Relaxed structures: NdMn2Si2

A uniaxial stress strained NdMn2Si2 along [001]. Positive strain is tensile. The atoms and the rest of the lattice relaxed, so that the only stress is the imposed one.

NdMn2Si2 (I4/mmm), -2% uniaxial strain along [001], spin-polarized, relaxed in PBEsol (VASP):
{"group": "I4/mmm", "cell": {"a": 3.899, "c": 10.245}, "sites": [["Mn", "4d", 0, 0.5, 0.25], ["Nd", "2a", 0, 0, 0], ["Si", "4e", 0, 0, 0.3763]]}

NdMn2Si2 (I4/mmm), -1% uniaxial strain along [001], spin-polarized, relaxed in PBEsol (VASP):
{"group": "I4/mmm", "cell": {"a": 3.885, "c": 10.349}, "sites": [["Mn", "4d", 0, 0.5, 0.25], ["Nd", "2a", 0, 0, 0], ["Si", "4e", 0, 0, 0.3764]]}

NdMn2Si2 (I4/mmm), +1% uniaxial strain along [001], spin-polarized, relaxed in PBEsol (VASP):
{"group": "I4/mmm", "cell": {"a": 3.862, "c": 10.559}, "sites": [["Mn", "4d", 0, 0.5, 0.25], ["Nd", "2a", 0, 0, 0], ["Si", "4e", 0, 0, 0.3765]]}

NdMn2Si2 (I4/mmm), +2% uniaxial strain along [001], spin-polarized, relaxed in PBEsol (VASP):
{"group": "I4/mmm", "cell": {"a": 3.85, "c": 10.663}, "sites": [["Mn", "4d", 0, 0.5, 0.25], ["Nd", "2a", 0, 0, 0], ["Si", "4e", 0, 0, 0.3763]]}

NdMn2Si2 (I4/mmm), +2% uniaxial strain along [001], other dimensions held, spin-polarized, relaxed in PBEsol (VASP):
{"group": "I4/mmm", "cell": {"a": 3.873, "c": 10.663}, "sites": [["Mn", "4d", 0, 0.5, 0.25], ["Nd", "2a", 0, 0, 0], ["Si", "4e", 0, 0, 0.3758]]}
